Relaxed structures: IrRhPt10

Biaxial strain was applied to IrRhPt10 in the (001) plane. Positive strain is tensile. The atoms and the rest of the lattice relaxed, so that the only stress is the imposed one.

IrRhPt10 (I4/mmm), -1.5% biaxial strain in the (001) plane, relaxed in r2SCAN:
{"group": "I4/mmm", "cell": {"a": 3.858, "c": 24.011}, "sites": [["Ir", "2a", 0, 0, 0], ["Pt", "4d", 0, 0.5, 0.25], ["Pt", "4e", 0, 0, 0.1649], ["Pt", "4e", 0, 0, 0.3348], ["Pt", "8g", 0, 0.5, 0.0801], ["Rh", "2b", 0, 0, 0.5]]}

IrRhPt10 (I4/mmm), -1.5% biaxial strain in the (001) plane, relaxed in PBEsol:
{"group": "I4/mmm", "cell": {"a": 3.838, "c": 23.867}, "sites": [["Ir", "2a", 0, 0, 0], ["Pt", "4d", 0, 0.5, 0.25], ["Pt", "4e", 0, 0, 0.165], ["Pt", "4e", 0, 0, 0.3347], ["Pt", "8g", 0, 0.5, 0.0803], ["Rh", "2b", 0, 0, 0.5]]}

IrRhPt10 (I4/mmm), -1.5% biaxial strain in the (001) plane, relaxed in HSE06:
{"group": "I4/mmm", "cell": {"a": 3.839, "c": 24.011}, "sites": [["Ir", "2a", 0, 0, 0], ["Pt", "4d", 0, 0.5, 0.25], ["Pt", "4e", 0, 0, 0.1644], ["Pt", "4e", 0, 0, 0.3352], ["Pt", "8g", 0, 0.5, 0.0795], ["Rh", "2b", 0, 0, 0.5]]}

IrRhPt10 (I4/mmm), +1.5% biaxial strain in the (001) plane, relaxed in r2SCAN:
{"group": "I4/mmm", "cell": {"a": 3.975, "c": 23.111}, "sites": [["Ir", "2a", 0, 0, 0], ["Pt", "4d", 0, 0.5, 0.25], ["Pt", "4e", 0, 0, 0.165], ["Pt", "4e", 0, 0, 0.3348], ["Pt", "8g", 0, 0.5, 0.0802], ["Rh", "2b", 0, 0, 0.5]]}

IrRhPt10 (I4/mmm), +1.5% biaxial strain in the (001) plane, relaxed in PBEsol:
{"group": "I4/mmm", "cell": {"a": 3.955, "c": 22.99}, "sites": [["Ir", "2a", 0, 0, 0], ["Pt", "4d", 0, 0.5, 0.25], ["Pt", "4e", 0, 0, 0.1652], ["Pt", "4e", 0, 0, 0.3347], ["Pt", "8g", 0, 0.5, 0.0804], ["Rh", "2b", 0, 0, 0.5]]}

IrRhPt10 (I4/mmm), +1.5% biaxial strain in the (001) plane, relaxed in HSE06:
{"group": "I4/mmm", "cell": {"a": 3.956, "c": 23.049}, "sites": [["Ir", "2a", 0, 0, 0], ["Pt", "4d", 0, 0.5, 0.25], ["Pt", "4e", 0, 0, 0.1644], ["Pt", "4e", 0, 0, 0.3355], ["Pt", "8g", 0, 0.5, 0.0797], ["Rh", "2b", 0, 0, 0.5]]}

IrRhPt10 (I4/mmm), +3% biaxial strain in the (001) plane, relaxed in r2SCAN:
{"group": "I4/mmm", "cell": {"a": 4.034, "c": 22.635}, "sites": [["Ir", "2a", 0, 0, 0], ["Pt", "4d", 0, 0.5, 0.25], ["Pt", "4e", 0, 0, 0.1652], ["Pt", "4e", 0, 0, 0.3347], ["Pt", "8g", 0, 0.5, 0.0805], ["Rh", "2b", 0, 0, 0.5]]}

IrRhPt10 (I4/mmm), +3% biaxial strain in the (001) plane, relaxed in PBEsol:
{"group": "I4/mmm", "cell": {"a": 4.013, "c": 22.528}, "sites": [["Ir", "2a", 0, 0, 0], ["Pt", "4d", 0, 0.5, 0.25], ["Pt", "4e", 0, 0, 0.1653], ["Pt", "4e", 0, 0, 0.3346], ["Pt", "8g", 0, 0.5, 0.0807], ["Rh", "2b", 0, 0, 0.5]]}

IrRhPt10 (I4/mmm), +3% biaxial strain in the (001) plane, relaxed in HSE06:
{"group": "I4/mmm", "cell": {"a": 4.014, "c": 22.521}, "sites": [["Ir", "2a", 0, 0, 0], ["Pt", "4d", 0, 0.5, 0.25], ["Pt", "4e", 0, 0, 0.1646], ["Pt", "4e", 0, 0, 0.3354], ["Pt", "8g", 0, 0.5, 0.0799], ["Rh", "2b", 0, 0, 0.5]]}

IrRhPt10 (I4/mmm), +3% biaxial strain in the (001) plane, other dimensions held, relaxed in r2SCAN:
{"group": "I4/mmm", "cell": {"a": 4.034, "c": 23.569}, "sites": [["Ir", "2a", 0, 0, 0], ["Pt", "4d", 0, 0.5, 0.25], ["Pt", "4e", 0, 0, 0.1647], ["Pt", "4e", 0, 0, 0.335], ["Pt", "8g", 0, 0.5, 0.0798], ["Rh", "2b", 0, 0, 0.5]]}

IrRhPt10 (I4/mmm), +3% biaxial strain in the (001) plane, other dimensions held, relaxed in PBEsol:
{"group": "I4/mmm", "cell": {"a": 4.013, "c": 23.432}, "sites": [["Ir", "2a", 0, 0, 0], ["Pt", "4d", 0, 0.5, 0.25], ["Pt", "4e", 0, 0, 0.165], ["Pt", "4e", 0, 0, 0.3349], ["Pt", "8g", 0, 0.5, 0.0801], ["Rh", "2b", 0, 0, 0.5]]}

IrRhPt10 (I4/mmm), +3% biaxial strain in the (001) plane, other dimensions held, relaxed in HSE06:
{"group": "I4/mmm", "cell": {"a": 4.014, "c": 23.544}, "sites": [["Ir", "2a", 0, 0, 0], ["Pt", "4d", 0, 0.5, 0.25], ["Pt", "4e", 0, 0, 0.1639], ["Pt", "4e", 0, 0, 0.3359], ["Pt", "8g", 0, 0.5, 0.079], ["Rh", "2b", 0, 0, 0.5]]}
